Relaxed structures: Y8ZnP3Te4

In Y8ZnP3Te4, one P atom in 6 was replaced by As or Se. All runs used one cell of 32 atoms, in which the atoms and the lattice relaxed.

Y8ZnP3Te4 (R-3m), relaxed in r2SCAN:
{"group": "R-3m", "cell": {"a": 8.321, "c": 21.075}, "sites": [["P", "9e", 0, 0.5, 0], ["Te", "3b", 0, 0, 0.5], ["Te", "9d", 0, 0.5, 0.5], ["Y", "6c", 0, 0, 0.2635], ["Y", "18h", 0.0013, 0.5007, 0.2609], ["Zn", "3a", 0, 0, 0]]}

Y8ZnP3Te4 (R-3m), relaxed in PBEsol:
{"group": "R-3m", "cell": {"a": 8.2, "c": 20.78}, "sites": [["P", "9e", 0, 0.5, 0], ["Te", "3b", 0, 0, 0.5], ["Te", "9d", 0, 0.5, 0.5], ["Y", "6c", 0, 0, 0.2633], ["Y", "18h", 0.0048, 0.5024, 0.2603], ["Zn", "3a", 0, 0, 0]]}

As substituting for P in Y8ZnP3Te4 (R-3m), 1 in 6, relaxed in r2SCAN:
{"group": "C2/m", "cell": {"a": 14.449, "b": 8.341, "c": 14.858, "beta": 108.91}, "sites": [["As", "2c", 0, 0, 0.5], ["P", "2b", 0, 0.5, 0], ["P", "4e", 0.25, 0.25, 0], ["P", "4f", 0.25, 0.25, 0.5], ["Te", "4i", 0.2492, 0, 0.2481], ["Te", "4i", 0.2499, 0.5, 0.2499], ["Te", "8j", 0, 0.25, 0.2499], ["Y", "4i", 0.1309, 0.5, 0.3913], ["Y", "4i", 0.1311, 0, 0.8915], ["Y", "4i", 0.1315, 0.5, 0.8955], ["Y", "4i", 0.1339, 0, 0.3937], ["Y", "8j", 0.1195, 0.2515, 0.1081], ["Y", "8j", 0.1214, 0.2528, 0.6101], ["Zn", "2a", 0, 0, 0], ["Zn", "2d", 0, 0.5, 0.5]]}

As substituting for P in Y8ZnP3Te4 (R-3m), 1 in 6, relaxed in PBEsol:
{"group": "C2/m", "cell": {"a": 14.244, "b": 8.216, "c": 14.644, "beta": 108.88}, "sites": [["As", "2c", 0, 0, 0.5], ["P", "2b", 0, 0.5, 0], ["P", "4e", 0.25, 0.25, 0], ["P", "4f", 0.25, 0.25, 0.5], ["Te", "4i", 0.249, 0, 0.2477], ["Te", "4i", 0.2499, 0.5, 0.2499], ["Te", "8j", 0, 0.2499, 0.7501], ["Y", "4i", 0.1314, 0.5, 0.8952], ["Y", "4i", 0.1324, 0.5, 0.3903], ["Y", "4i", 0.1326, 0, 0.8906], ["Y", "4i", 0.1339, 0, 0.3933], ["Y", "8j", 0.1207, 0.2543, 0.1091], ["Y", "8j", 0.1229, 0.2505, 0.6113], ["Zn", "2a", 0, 0, 0], ["Zn", "2d", 0, 0.5, 0.5]]}

Se substituting for P in Y8ZnP3Te4 (R-3m), 1 in 6, relaxed in r2SCAN:
{"group": "C2/m", "cell": {"a": 14.431, "b": 8.335, "c": 14.859, "beta": 108.91}, "sites": [["P", "2b", 0, 0.5, 0], ["P", "4e", 0.25, 0.25, 0], ["P", "4f", 0.25, 0.25, 0.5], ["Se", "2c", 0, 0, 0.5], ["Te", "4i", 0.249, 0, 0.2471], ["Te", "4i", 0.2496, 0, 0.7494], ["Te", "8j", 0.0001, 0.2489, 0.2508], ["Y", "4i", 0.1305, 0.5, 0.3914], ["Y", "4i", 0.1311, 0.5, 0.8956], ["Y", "4i", 0.1312, 0, 0.8917], ["Y", "4i", 0.1374, 0, 0.3929], ["Y", "8j", 0.1193, 0.252, 0.1079], ["Y", "8j", 0.1228, 0.2572, 0.6103], ["Zn", "2a", 0, 0, 0], ["Zn", "2d", 0, 0.5, 0.5]]}

Se substituting for P in Y8ZnP3Te4 (R-3m), 1 in 6, relaxed in PBEsol:
{"group": "C2/m", "cell": {"a": 14.22, "b": 8.208, "c": 14.652, "beta": 108.86}, "sites": [["P", "2b", 0, 0.5, 0], ["P", "4e", 0.25, 0.25, 0], ["P", "4f", 0.25, 0.25, 0.5], ["Se", "2c", 0, 0, 0.5], ["Te", "4i", 0.2488, 0, 0.2469], ["Te", "4i", 0.2498, 0, 0.7496], ["Te", "8j", 0, 0.2489, 0.7493], ["Y", "4i", 0.1311, 0.5, 0.8954], ["Y", "4i", 0.1319, 0.5, 0.3905], ["Y", "4i", 0.1326, 0, 0.8908], ["Y", "4i", 0.1368, 0, 0.3929], ["Y", "8j", 0.1204, 0.2545, 0.1089], ["Y", "8j", 0.124, 0.2541, 0.6114], ["Zn", "2a", 0, 0, 0], ["Zn", "2d", 0, 0.5, 0.5]]}
